Computed properties of MnCo4Te6 (R-3)

MnCo4Te6 was modelled from Co5Te6 (R-3) by replacing 20% of the Co by Mn in an ordered pattern.

How was it computed?
Structure relaxed by PBEsol in a DFT program. Relaxed separately: the hybrid HSE06 and the machine-learned potential PET-OMat-S.

Computing times, on virtual CPUs of a shared AMD EPYC server
Method | k-points | One run
PBEsol | 6×6×6 | 2 min on 1 CPU
r2SCAN | 6×6×6 | 91 s on 2 CPUs
HSE06 | 6×6×6 | 88 s on 16 CPUs
PET-OMat-S | n/a | under 1 s on 1 CPU
PBEsol+DMFT (w2dynamics) | 6×6×6 | not given
One run is the wall time to compute the 11-atom cell from scratch, at fixed geometry with those k-points, plus any analysis of its bands, orbitals and charges, which differs between methods. DMFT's k-points and times are for primitive cells, which can have fewer atoms, and one run covers its bands and all the iterations of its loop.

The formation energy's elemental references include antiferromagnetic fcc Mn. HSE06 tends to make a metal's bands too wide and its moments too large, so a GGA is often nearer to measurement. Bulk MnCo4Te6 was computed with parallel spins. At its relaxed geometry under PBEsol, the lower of two antiparallel starts ends about 25 meV per magnetic atom lower, so the moment, gap and stability given are not the ground state's.

What does the calculation predict?
Method | Formation energy (eV/atom) | Spin moment per atom (μB) | Volume per atom (Å³) | Bulk modulus (GPa)
PBEsol | −0.132 | 0.30 | 18.57 | 102
HSE06 | n/a | 0.70 | n/a | n/a
PET-OMat-S | −0.113 | n/a | 19.68 | 78

It has no band gap in PBEsol. It has none in HSE06 either. Dynamical mean-field theory (PBEsol+DMFT in w2dynamics; U = 7.3 eV and J = 0.88 eV on Co d; U = 6 eV and J = 0.76 eV on Mn d; a static U of 2 eV on Te p) describes the paramagnet at 600 K. Such results depend on U and J, and some true Mott insulators stay metals. The paramagnet is a metal whose carriers scatter off the localised d electrons of Mn, so no mass enhancement is given. It has unscreened d moments of up to 3.0 μB.

What is known of its stability?
At 0 K, PBEsol finds no imaginary vibration at the zone centre. Its PBEsol energy of mixing from Co5Te6 and Mn5Te6 in the R-3 structure is +16 meV/atom.

Where are the atoms?
The crystal is trigonal (R-3). Its primitive cell in fractional coordinates:
a, b, c = 6.519, 6.519, 6.519 Å; α, β, γ = 61.91°, 61.91°, 61.91°
Mn 0 0 0
Co 0.1621 0.1621 0.1621
Co 0.8379 0.8379 0.8379
Co 0.3384 0.3384 0.3384
Co 0.6616 0.6616 0.6616
Te 0.7424 0.0767 0.4291
Te 0.2576 0.9233 0.5709
Te 0.4291 0.7424 0.0767
Te 0.5709 0.2576 0.9233
Te 0.0767 0.4291 0.7424
Te 0.9233 0.5709 0.2576